Relaxed structures: CsKMgPb

In CsKMgPb, one Pb atom in 12 was replaced by Ga or Sb. All runs used one cell of 48 atoms, in which the atoms and the lattice relaxed.

CsKMgPb (Pm), relaxed in r2SCAN (our DFT code):
{"group": "Pm", "cell": {"a": 7.397, "b": 6.793, "c": 7.399, "beta": 104.47}, "sites": [["Cs", "1a", 0.1389, 0, 0.1345], ["Cs", "1b", 0.8654, 0.5, 0.861], ["K", "1a", 0.4795, 0, 0.7959], ["K", "1b", 0.2041, 0.5, 0.5205], ["Mg", "2c", 0.6748, 0.25, 0.3252], ["Pb", "1a", 0.9162, 0, 0.5845], ["Pb", "1b", 0.4156, 0.5, 0.0837]]}

CsKMgPb (Pm), relaxed in PBEsol (our DFT code):
{"group": "Pm", "cell": {"a": 7.288, "b": 6.709, "c": 7.291, "beta": 104.32}, "sites": [["Cs", "1a", 0.1404, 0, 0.1389], ["Cs", "1b", 0.861, 0.5, 0.8595], ["K", "1a", 0.4811, 0, 0.7947], ["K", "1b", 0.2053, 0.5, 0.5188], ["Mg", "2c", 0.6757, 0.25, 0.3244], ["Pb", "1a", 0.9217, 0, 0.5916], ["Pb", "1b", 0.4085, 0.5, 0.0783]]}

CsKMgPb (Pm), relaxed in GAM (VASP):
{"group": "Pm", "cell": {"a": 7.66, "b": 6.92, "c": 7.673, "beta": 103.81}, "sites": [["Cs", "1a", 0.1422, 0, 0.15], ["Cs", "1b", 0.8501, 0.5, 0.8569], ["K", "1a", 0.4825, 0, 0.7902], ["K", "1b", 0.2104, 0.5, 0.517], ["Mg", "2c", 0.6779, 0.25, 0.3223], ["Pb", "1a", 0.9236, 0, 0.5954], ["Pb", "1b", 0.4048, 0.5, 0.0765]]}

CsKMgPb (Pm), relaxed in HSE06 (our DFT code):
{"group": "Pm", "cell": {"a": 7.404, "b": 6.826, "c": 7.421, "beta": 104.73}, "sites": [["Cs", "1a", 0.1417, 0, 0.1391], ["Cs", "1b", 0.8613, 0.5, 0.8578], ["K", "1a", 0.481, 0, 0.7959], ["K", "1b", 0.2044, 0.5, 0.5179], ["Mg", "2c", 0.6755, 0.2501, 0.3249], ["Pb", "1a", 0.9161, 0, 0.5868], ["Pb", "1b", 0.4141, 0.5, 0.0834]]}

Ga substituting for Pb in CsKMgPb (Pm), 1 in 12, relaxed in r2SCAN (our DFT code):
48
Lattice="-6.787 0.041 11.6575 -6.787 -0.041 -11.6575 0 -13.5545 5.781" pbc="T T T"
Mg -6.742 -0.065 -7.788
Cs -5.09 -5.713 -5.931
Cs -8.476 -3.303 -5.883
K -5.09 -10.362 -4.017
K -8.463 -7.821 -4.014
K -5.09 -1.183 -3.999
Mg -10.183 -4.52 -2.059
Mg -6.787 -4.514 -2.064
Mg -3.394 -4.514 -2.064
Pb -8.484 -11.335 -1.984
Pb -5.09 -6.783 -1.997
Pb -8.49 -2.248 -1.944
Pb -1.691 -2.248 -1.944
Cs -5.09 -10.301 -0.089
Cs -8.48 -7.818 -0.059
Cs -5.09 -1.238 -0.032
Cs -11.877 -1.255 0.068
K -8.495 -12.324 1.816
K -11.877 -5.767 1.801
K -5.09 -5.768 1.809
K -8.472 -3.276 1.851
K -1.709 -3.276 1.851
Pb -5.09 -11.296 3.848
Mg -10.188 -9.042 3.769
Mg -6.791 -9.034 3.757
Mg -3.389 -9.034 3.757
Ga -11.877 -2.174 3.76
Mg -6.791 -0.006 3.793
Mg -3.39 -0.006 3.793
Pb -11.877 -11.32 3.867
Pb -8.495 -6.769 3.866
Pb -1.686 -6.769 3.866
Pb -5.09 -2.274 3.887
Mg -10.226 -0.024 3.87
Cs -8.48 -12.326 5.784
Cs -1.701 -12.326 5.784
Cs -5.09 -5.758 5.777
Cs -8.492 -3.262 5.775
K -5.09 -10.269 7.643
K -8.505 -7.78 7.643
K -5.09 -1.226 7.691
Mg -6.784 -4.479 9.599
Pb -8.483 -11.294 9.674
Pb -5.09 -6.748 9.699
Cs -5.09 -10.254 11.588
Cs -8.487 -7.777 11.598
K -8.473 -12.283 13.473
Mg -6.779 -9.001 15.427

Ga substituting for Pb in CsKMgPb (Pm), 1 in 12, relaxed in PBEsol (our DFT code):
48
Lattice="-6.7008 0.0343 11.4736 -6.7008 -0.0343 -11.4736 0 -13.3819 5.697" pbc="T T T"
Mg -6.657 -0.059 -7.673
Cs -5.026 -5.664 -5.81
Cs -8.363 -3.224 -5.777
K -5.026 -10.216 -3.966
K -8.359 -7.713 -3.963
K -5.026 -1.178 -3.965
Mg -10.055 -4.465 -2.033
Mg -6.703 -4.457 -2.036
Mg -3.349 -4.457 -2.036
Pb -8.379 -11.129 -1.938
Pb -5.026 -6.752 -1.949
Pb -8.386 -2.163 -1.903
Pb -1.665 -2.163 -1.903
Cs -5.026 -10.196 -0.066
Cs -8.374 -7.694 -0.036
Cs -5.026 -1.247 -0.019
Cs -11.726 -1.261 0.092
K -8.384 -12.159 1.776
K -11.726 -5.69 1.766
K -5.026 -5.7 1.77
K -8.359 -3.235 1.8
K -1.692 -3.235 1.8
Mg -10.058 -8.926 3.706
Mg -6.705 -8.916 3.692
Mg -3.347 -8.916 3.692
Ga -11.726 -2.21 3.725
Mg -6.707 -0.01 3.723
Mg -3.344 -0.01 3.723
Pb -11.726 -11.232 3.823
Pb -5.026 -11.207 3.8
Pb -8.388 -6.625 3.819
Pb -1.664 -6.625 3.819
Pb -5.026 -2.305 3.833
Mg -10.096 -0.024 3.801
Cs -8.371 -12.141 5.713
Cs -1.681 -12.141 5.713
Cs -5.026 -5.71 5.708
Cs -8.39 -3.19 5.697
K -5.026 -10.141 7.509
K -8.393 -7.679 7.51
K -5.026 -1.218 7.558
Mg -6.697 -4.43 9.44
Pb -8.373 -11.095 9.536
Pb -5.026 -6.728 9.561
Cs -5.026 -10.161 11.427
Cs -8.378 -7.659 11.438
K -8.368 -12.124 13.249
Mg -6.694 -8.892 15.179

Ga substituting for Pb in CsKMgPb (Pm), 1 in 12, relaxed in GAM (VASP):
48
Lattice="-6.9062 0.0278 12.0311 -6.9062 -0.0278 -12.0311 0 -14.1738 5.9838" pbc="T T T"
Mg -6.864 -0.038 -8.116
Cs -5.18 -6.071 -6.024
Cs -8.593 -3.34 -5.997
K -5.18 -10.803 -4.189
K -8.618 -8.185 -4.201
K -5.18 -1.221 -4.189
Mg -10.376 -4.741 -2.159
Mg -6.905 -4.728 -2.14
Mg -3.454 -4.728 -2.14
Pb -8.638 -11.739 -2.03
Pb -5.18 -7.181 -2.02
Pb -8.661 -2.277 -1.969
Pb -1.699 -2.277 -1.969
Cs -5.18 -10.863 0.004
Cs -8.635 -8.081 0.021
Cs -5.18 -1.377 0.036
Cs -12.086 -1.382 0.172
K -8.633 -12.907 1.808
K -12.086 -5.983 1.813
K -5.18 -6.035 1.813
K -8.589 -3.437 1.877
K -1.77 -3.437 1.877
Mg -10.363 -9.45 3.856
Mg -6.91 -9.441 3.857
Mg -3.449 -9.441 3.857
Mg -10.402 -0.011 3.915
Mg -6.922 -0.011 3.88
Mg -3.438 -0.011 3.88
Pb -12.086 -11.914 4.025
Pb -5.18 -11.89 4.02
Pb -8.645 -6.986 4.018
Pb -1.714 -6.986 4.018
Ga -12.086 -2.377 3.974
Pb -5.18 -2.459 4.057
Cs -8.629 -12.809 6.037
Cs -1.73 -12.809 6.037
Cs -5.18 -6.099 6.03
Cs -8.672 -3.313 6.034
K -5.18 -10.735 7.849
K -8.647 -8.157 7.83
K -5.18 -1.292 7.9
Mg -6.889 -4.713 9.872
Pb -8.627 -11.711 10.001
Pb -5.18 -7.175 10.024
Cs -5.18 -10.826 12.046
Cs -8.631 -8.053 12.052
K -8.633 -12.879 13.839
Mg -6.902 -9.422 15.887

Ga substituting for Pb in CsKMgPb (Pm), 1 in 12, relaxed in HSE06 (our DFT code):
48
Lattice="-6.8269 0.044 11.7231 -6.8269 -0.044 -11.7231 0 -13.6151 5.8103" pbc="T T T"
Mg -6.815 -0.051 -7.795
Cs -5.12 -5.835 -5.956
Cs -8.548 -3.315 -5.889
K -5.12 -10.4 -4.083
K -8.523 -7.848 -4.06
K -5.12 -1.131 -3.922
Mg -10.249 -4.538 -2.07
Mg -6.826 -4.531 -2.061
Mg -3.414 -4.531 -2.061
Pb -8.529 -11.381 -2.013
Pb -5.12 -6.807 -2.01
Pb -8.543 -2.254 -1.934
Pb -1.698 -2.254 -1.934
Cs -5.12 -10.364 -0.088
Cs -8.532 -7.815 -0.06
Cs -5.12 -1.27 0.021
Cs -11.947 -1.273 0.113
K -8.562 -12.363 1.808
K -11.947 -5.824 1.774
K -5.12 -5.836 1.793
K -8.487 -3.324 1.849
K -1.754 -3.324 1.849
Ga -11.947 -2.186 3.69
Mg -10.247 -9.088 3.774
Mg -6.831 -9.076 3.773
Mg -3.41 -9.076 3.773
Mg -6.837 -0.007 3.815
Mg -3.403 -0.007 3.815
Pb -11.947 -11.371 3.875
Pb -5.12 -11.344 3.864
Pb -8.547 -6.805 3.889
Pb -1.693 -6.805 3.889
Pb -5.12 -2.272 3.945
Mg -10.252 -0.007 3.928
Cs -8.523 -12.334 5.801
Cs -1.717 -12.334 5.801
Cs -5.12 -5.827 5.803
Cs -8.519 -3.271 5.834
K -5.12 -10.317 7.642
K -8.544 -7.804 7.663
K -5.12 -1.235 7.74
Pb -8.538 -11.337 9.71
Pb -5.12 -6.772 9.737
Mg -6.818 -4.494 9.653
Cs -5.12 -10.327 11.639
Cs -8.536 -7.771 11.664
K -8.505 -12.319 13.531
Mg -6.82 -9.044 15.497

Sb substituting for Pb in CsKMgPb (Pm), 1 in 12, relaxed in r2SCAN (our DFT code):
48
Lattice="-6.7149 -0.0229 11.6707 -6.7149 0.0229 -11.6707 0 -13.697 5.8619" pbc="T T T"
Sb -5.036 -2.242 -7.778
Mg -6.712 -0.005 -7.837
Cs -5.036 -5.758 -5.872
Cs -8.381 -3.314 -5.853
K -5.036 -10.348 -3.953
K -8.381 -7.803 -4.012
K -5.036 -1.243 -3.958
Pb -5.036 -6.836 -1.969
Mg -10.08 -4.566 -2.027
Mg -6.717 -4.549 -2.026
Mg -3.355 -4.549 -2.026
Pb -8.36 -11.442 -1.905
Pb -8.41 -2.263 -1.929
Cs -5.036 -10.298 0.02
Cs -8.39 -7.894 -0.034
Cs -11.751 -1.212 0.034
Cs -5.036 -1.23 -0.005
K -11.751 -5.866 1.84
K -8.411 -12.412 1.908
K -5.036 -5.834 1.851
K -8.374 -3.336 1.851
K -1.699 -3.336 1.851
Mg -10.076 -9.124 3.811
Mg -6.722 -9.116 3.811
Mg -3.35 -9.116 3.811
Mg -6.706 -0.051 3.803
Mg -3.366 -0.051 3.803
Mg -10.075 -0.027 3.834
Pb -11.751 -11.418 3.919
Pb -5.036 -11.405 3.922
Pb -8.403 -6.826 3.871
Pb -1.67 -6.826 3.871
Pb -5.036 -2.349 3.889
Cs -8.384 -12.442 5.829
Cs -1.688 -12.442 5.829
Cs -5.036 -5.822 5.816
Cs -8.407 -3.337 5.817
K -5.036 -10.407 7.697
K -8.407 -7.826 7.659
K -5.036 -1.292 7.702
Mg -6.707 -4.589 9.643
Pb -5.036 -6.892 9.725
Pb -8.378 -2.286 9.742
Pb -8.427 -11.465 9.766
Cs -8.398 -7.917 11.637
Cs -5.036 -10.412 11.667
K -8.376 -12.434 13.578
Mg -6.712 -9.147 15.482

Sb substituting for Pb in CsKMgPb (Pm), 1 in 12, relaxed in PBEsol (our DFT code):
48
Lattice="-6.6446 -0.0191 11.4822 -6.6446 0.0191 -11.4822 0 -13.4859 5.7632" pbc="T T T"
Mg -6.648 -0.008 -7.725
Cs -4.983 -5.683 -5.761
Cs -8.289 -3.234 -5.747
K -8.293 -7.692 -3.959
K -4.983 -10.194 -3.912
K -4.983 -1.231 -3.914
Mg -9.973 -4.5 -2.01
Mg -6.648 -4.483 -2.003
Mg -3.319 -4.483 -2.003
Pb -8.272 -11.21 -1.869
Pb -4.983 -6.792 -1.923
Pb -8.322 -2.174 -1.889
Pb -1.645 -2.174 -1.889
Cs -4.983 -10.173 0.034
Cs -8.303 -7.752 -0.013
Cs -11.628 -1.224 0.042
Cs -4.983 -1.239 0.008
K -11.628 -5.761 1.799
K -4.983 -5.747 1.803
K -8.289 -3.281 1.801
K -1.678 -3.281 1.801
K -8.32 -12.223 1.856
Mg -9.971 -8.982 3.737
Mg -6.651 -8.976 3.737
Mg -3.316 -8.976 3.737
Mg -6.637 -0.045 3.73
Mg -3.33 -0.045 3.73
Pb -8.313 -6.663 3.824
Pb -1.653 -6.663 3.824
Pb -4.983 -2.361 3.838
Sb -11.628 -2.272 3.836
Mg -9.964 -0.027 3.758
Pb -11.628 -11.3 3.861
Pb -4.983 -11.288 3.865
Cs -8.299 -12.225 5.745
Cs -1.668 -12.225 5.745
Cs -4.983 -5.754 5.739
Cs -8.322 -3.253 5.735
K -8.319 -7.711 7.523
K -4.983 -10.247 7.551
K -4.983 -1.268 7.56
Mg -6.638 -4.519 9.473
Pb -8.339 -11.229 9.613
Pb -4.983 -6.842 9.582
Cs -4.983 -10.279 11.492
Cs -8.309 -7.771 11.469
K -8.292 -12.242 13.338
Mg -6.641 -9.001 15.219

Sb substituting for Pb in CsKMgPb (Pm), 1 in 12, relaxed in GAM (VASP):
48
Lattice="-6.8805 -0.005 12.0233 -6.8805 0.005 -12.0233 0 -14.2157 6.0171" pbc="T T T"
Mg -7.056 -0.094 -8.058
Sb -5.16 -2.212 -7.901
Cs -5.16 -6.031 -6.045
Cs -8.565 -3.371 -5.945
K -5.16 -10.712 -4.212
K -8.581 -8.132 -4.224
K -5.16 -1.324 -4.075
Pb -5.16 -7.195 -2.066
Mg -10.326 -4.738 -2.139
Mg -6.873 -4.719 -2.119
Mg -3.448 -4.719 -2.119
Pb -8.607 -11.805 -1.97
Pb -8.616 -2.261 -1.943
Pb -1.705 -2.261 -1.943
Cs -5.16 -10.845 0.026
Cs -8.589 -8.096 -0.01
Cs -12.041 -1.383 0.126
Cs -5.16 -1.374 0.089
K -12.041 -6.078 1.831
K -5.16 -6.065 1.807
K -8.564 -3.495 1.847
K -1.757 -3.495 1.847
K -8.633 -12.872 1.904
Mg -6.896 -9.47 3.848
Mg -3.425 -9.47 3.848
Mg -10.33 -9.47 3.869
Mg -6.842 -0.049 3.924
Mg -3.479 -0.049 3.924
Pb -12.041 -11.952 4.033
Pb -5.16 -11.93 4.017
Pb -8.612 -6.995 3.977
Pb -1.709 -6.995 3.977
Mg -10.146 -0.099 3.966
Pb -5.16 -2.539 4.066
Cs -8.587 -12.799 6.049
Cs -1.734 -12.799 6.049
Cs -5.16 -6.157 6.032
Cs -8.637 -3.376 6.078
K -5.16 -10.758 7.846
K -8.621 -8.137 7.799
K -5.16 -1.336 7.894
Mg -6.875 -4.743 9.884
Pb -5.16 -7.216 10.029
Pb -8.594 -11.811 10.053
Cs -8.612 -8.101 12.013
Cs -5.16 -10.867 12.07
K -8.568 -12.877 13.927
Mg -6.871 -9.475 15.892

Sb substituting for Pb in CsKMgPb (Pm), 1 in 12, relaxed in HSE06 (our DFT code):
48
Lattice="-6.7636 -0.0086 11.7192 -6.7636 0.0086 -11.7192 0 -13.6896 5.8696" pbc="T T T"
Mg -6.775 -0.018 -7.869
Sb -5.073 -2.229 -7.787
Cs -5.073 -5.788 -5.904
Cs -8.442 -3.29 -5.868
K -8.438 -7.799 -4.052
K -5.073 -10.357 -4.003
K -5.073 -1.259 -3.981
Pb -5.073 -6.842 -1.982
Mg -10.152 -4.571 -2.047
Mg -6.766 -4.552 -2.041
Mg -3.379 -4.552 -2.041
Pb -8.421 -11.437 -1.918
Pb -8.471 -2.263 -1.925
Pb -1.674 -2.263 -1.925
Cs -5.073 -10.331 0.016
Cs -8.452 -7.861 -0.033
Cs -11.836 -1.254 0.045
Cs -5.073 -1.261 0.003
K -11.836 -5.875 1.817
K -5.073 -5.851 1.83
K -8.415 -3.342 1.838
K -1.73 -3.342 1.838
K -8.471 -12.405 1.889
Mg -10.151 -9.116 3.811
Mg -6.77 -9.108 3.812
Mg -3.375 -9.108 3.812
Mg -6.758 -0.046 3.817
Mg -3.388 -0.046 3.817
Pb -11.836 -11.416 3.925
Pb -5.073 -11.399 3.926
Pb -8.465 -6.815 3.891
Pb -1.68 -6.815 3.891
Pb -5.073 -2.344 3.912
Mg -10.134 -0.026 3.85
Cs -8.448 -12.401 5.85
Cs -1.697 -12.401 5.85
Cs -5.073 -5.846 5.837
Cs -8.467 -3.298 5.851
K -5.073 -10.392 7.69
K -8.471 -7.808 7.668
K -5.073 -1.292 7.718
Mg -6.757 -4.58 9.672
Pb -8.488 -11.446 9.802
Pb -5.073 -6.884 9.761
Cs -5.073 -10.435 11.71
Cs -8.457 -7.87 11.686
K -8.438 -12.413 13.608
Mg -6.758 -9.125 15.531
